Computed properties of Mn3Co2NiGe6 (Cmmm)

Mn3Co2NiGe6 was derived from MnCoGe2 (P6/mmm; itself made from FeGe by substitution) by replacing 33.3% of the Co by Ir in an ordered pattern, then replacing Ir by Ni.

The geometry is from PBEsol (420 eV cutoff) under symmetry constraints. Values from the machine-learned potential PET-OMat-S follow a separate relaxation.

Computing times, on virtual CPUs of a shared Intel Xeon (Granite Rapids) server
Method | k-points | One run
PBEsol | 7×7×4 | 92 s on 6 CPUs
PET-OMat-S | n/a | under 1 s on 1 CPU
One run is the wall time to compute the 12-atom cell from scratch, at fixed geometry with those k-points, plus any analysis of its bands, orbitals and charges, which differs between methods.

The density of states is a broadened average over interpolated bands, and can be 20% or more from the value at the Fermi level itself. The formation energy's elemental references include antiferromagnetic fcc Mn. The spins were started parallel, and another order may lie lower.

data_Mn3Co2NiGe6
_symmetry_space_group_name_H-M 'Cmmm'
_symmetry_Int_Tables_number 65
_cell_length_a 4.994
_cell_length_b 8.506
_cell_length_c 7.874
_cell_angle_alpha 90
_cell_angle_beta 90
_cell_angle_gamma 90
loop_
_atom_site_label
_atom_site_fract_x
_atom_site_fract_y
_atom_site_fract_z
Mn1 0 0.5 0.5
Mn2 0.25 0.25 0.5
Ni1 0 0.5 0
Co1 0.25 0.25 0
Ge1 0 0 0
Ge2 0 0.3303 0.2467
Ge3 0 0 0.5

At 0 K, PET-OMat-S finds it unstable, with imaginary vibration at the zone centre (down to 79i cm⁻¹).

Property | PBEsol | PET-OMat-S
Formation energy (eV/atom) | −0.232 | −0.200
Spin moment per atom (μB) | 0.40 | n/a
Volume per atom (Å³) | 13.94 | 14.52
Bulk modulus (GPa) | n/a | 146
Density of states within 0.4 eV of E_F (states/eV per atom) | 0.64 | n/a

It has no band gap in PBEsol, and the states at the Fermi level are mainly Mn d and Co d.